Relaxed structures: GeO2

In GeO2, one Ge atom in 16 was replaced by Be, Mo or Pd. All runs used one cell of 48 atoms, in which the atoms and the lattice relaxed.

Be substituting for Ge in GeO2 (P42/mnm), 1 in 16, relaxed in r2SCAN:
{"group": "Fmmm", "cell": {"a": 11.431, "b": 12.435, "c": 12.492}, "sites": [["Be", "4a", 0, 0, 0], ["Ge", "4b", 0, 0, 0.5], ["Ge", "8c", 0, 0.25, 0.25], ["Ge", "8f", 0.25, 0.25, 0.25], ["Ge", "8g", 0.2453, 0, 0], ["Ge", "16n", 0.1237, 0, 0.2481], ["Ge", "16o", 0.1249, 0.2466, 0], ["O", "8i", 0, 0, 0.1518], ["O", "8i", 0, 0, 0.3477], ["O", "16j", 0.25, 0.25, 0.0977], ["O", "16m", 0, 0.2491, 0.4024], ["O", "16n", 0.2497, 0, 0.3467], ["O", "16o", 0.122, 0.0966, 0], ["O", "16o", 0.126, 0.0978, 0.5], ["O", "32p", 0.1249, 0.153, 0.2501]]}

Be substituting for Ge in GeO2 (P42/mnm), 1 in 16, relaxed in PBEsol:
{"group": "Fmmm", "cell": {"a": 11.481, "b": 12.481, "c": 12.54}, "sites": [["Be", "4a", 0, 0, 0], ["Ge", "4b", 0, 0, 0.5], ["Ge", "8c", 0, 0.25, 0.25], ["Ge", "8f", 0.25, 0.25, 0.25], ["Ge", "8g", 0.2451, 0, 0], ["Ge", "16n", 0.1236, 0, 0.2478], ["Ge", "16o", 0.1249, 0.2462, 0], ["O", "8i", 0, 0, 0.1513], ["O", "8i", 0, 0, 0.3474], ["O", "16j", 0.25, 0.25, 0.0976], ["O", "16m", 0, 0.2488, 0.4025], ["O", "16n", 0.2495, 0, 0.3465], ["O", "16o", 0.1212, 0.096, 0], ["O", "16o", 0.1261, 0.0977, 0.5], ["O", "32p", 0.1249, 0.1532, 0.25]]}

Mo substituting for Ge in GeO2 (P42/mnm), 1 in 16, spin-polarized, relaxed in r2SCAN:
{"group": "Fmmm", "cell": {"a": 11.575, "b": 12.504, "c": 12.529}, "sites": [["Ge", "4b", 0, 0, 0.5], ["Ge", "8c", 0, 0.25, 0.25], ["Ge", "8f", 0.25, 0.25, 0.25], ["Ge", "8g", 0.2468, 0, 0.5], ["Ge", "16n", 0.1257, 0, 0.2531], ["Ge", "16o", 0.1259, 0.2493, 0.5], ["Mo", "4a", 0, 0, 0], ["O", "8i", 0, 0, 0.158], ["O", "8i", 0, 0, 0.3491], ["O", "16j", 0.25, 0.25, 0.0978], ["O", "16m", 0, 0.2481, 0.0965], ["O", "16n", 0.2496, 0, 0.1533], ["O", "16o", 0.1236, 0.0971, 0.5], ["O", "16o", 0.134, 0.1002, 0], ["O", "32p", 0.1247, 0.153, 0.2508]]}

Mo substituting for Ge in GeO2 (P42/mnm), 1 in 16, spin-polarized, relaxed in PBEsol:
{"group": "Fmmm", "cell": {"a": 11.634, "b": 12.555, "c": 12.571}, "sites": [["Ge", "4b", 0, 0, 0.5], ["Ge", "8c", 0, 0.25, 0.25], ["Ge", "8f", 0.25, 0.25, 0.25], ["Ge", "8g", 0.2468, 0, 0.5], ["Ge", "16n", 0.1257, 0, 0.2529], ["Ge", "16o", 0.1258, 0.2493, 0.5], ["Mo", "4a", 0, 0, 0], ["O", "8i", 0, 0, 0.1567], ["O", "8i", 0, 0, 0.3485], ["O", "16j", 0.25, 0.25, 0.0975], ["O", "16m", 0, 0.2483, 0.0964], ["O", "16n", 0.2495, 0, 0.1533], ["O", "16o", 0.1236, 0.0969, 0.5], ["O", "16o", 0.1324, 0.0994, 0], ["O", "32p", 0.1247, 0.1531, 0.2505]]}

Pd substituting for Ge in GeO2 (P42/mnm), 1 in 16, relaxed in r2SCAN:
{"group": "Fmmm", "cell": {"a": 11.542, "b": 12.493, "c": 12.502}, "sites": [["Ge", "4b", 0, 0, 0.5], ["Ge", "8c", 0, 0.25, 0.25], ["Ge", "8f", 0.25, 0.25, 0.25], ["Ge", "8g", 0.2476, 0, 0.5], ["Ge", "16n", 0.1258, 0, 0.2511], ["Ge", "16o", 0.1251, 0.2496, 0.5], ["O", "8i", 0, 0, 0.157], ["O", "8i", 0, 0, 0.3474], ["O", "16j", 0.25, 0.25, 0.0971], ["O", "16m", 0, 0.2486, 0.0967], ["O", "16n", 0.2497, 0, 0.3467], ["O", "16o", 0.1238, 0.097, 0.5], ["O", "16o", 0.1322, 0.0989, 0], ["O", "32p", 0.1251, 0.1532, 0.2507], ["Pd", "4a", 0, 0, 0]]}

Pd substituting for Ge in GeO2 (P42/mnm), 1 in 16, relaxed in PBEsol:
{"group": "Fmmm", "cell": {"a": 11.596, "b": 12.536, "c": 12.543}, "sites": [["Ge", "4b", 0, 0, 0.5], ["Ge", "8c", 0, 0.25, 0.25], ["Ge", "8f", 0.25, 0.25, 0.25], ["Ge", "8g", 0.2476, 0, 0.5], ["Ge", "16n", 0.1257, 0, 0.2507], ["Ge", "16o", 0.125, 0.2498, 0.5], ["O", "8i", 0, 0, 0.1563], ["O", "8i", 0, 0, 0.3468], ["O", "16j", 0.25, 0.25, 0.0969], ["O", "16m", 0, 0.2487, 0.0965], ["O", "16n", 0.2496, 0, 0.3466], ["O", "16o", 0.1238, 0.0969, 0.5], ["O", "16o", 0.1314, 0.0984, 0], ["O", "32p", 0.1251, 0.1533, 0.2506], ["Pd", "4a", 0, 0, 0]]}
